Relaxed structures: ScAlN2

One point defect at a time was put into ScAlN2: Sc-on-Al antisite; Al interstitial. The perfect cell has 36 atoms. Its lattice was held, and the atoms relaxed.

A neutral Al interstitial in ScAlN2 (P3m1), 36-atom cell, relaxed in PBEsol (VASP):
{"group": "R3m", "cell": {"a": 9.981, "c": 15.353}, "sites": [["Al", "3a", 0, 0, 0.9701], ["Al", "9b", 0.0958, 0.5479, 0.3777], ["Al", "9b", 0.0962, 0.5481, 0.7316], ["Al", "9b", 0.1075, 0.215, 0.393], ["N", "9b", 0.0887, 0.5443, 0.4972], ["N", "9b", 0.1091, 0.2182, 0.5158], ["N", "9b", 0.1108, 0.5554, 0.8499], ["N", "9b", 0.2032, 0.1016, 0.0189], ["N", "9b", 0.2192, 0.4384, 0.3634], ["N", "9b", 0.2193, 0.1097, 0.3631], ["Sc", "9b", 0.2143, 0.1071, 0.8534], ["Sc", "9b", 0.221, 0.1105, 0.5574], ["Sc", "9b", 0.2211, 0.1106, 0.2231]]}
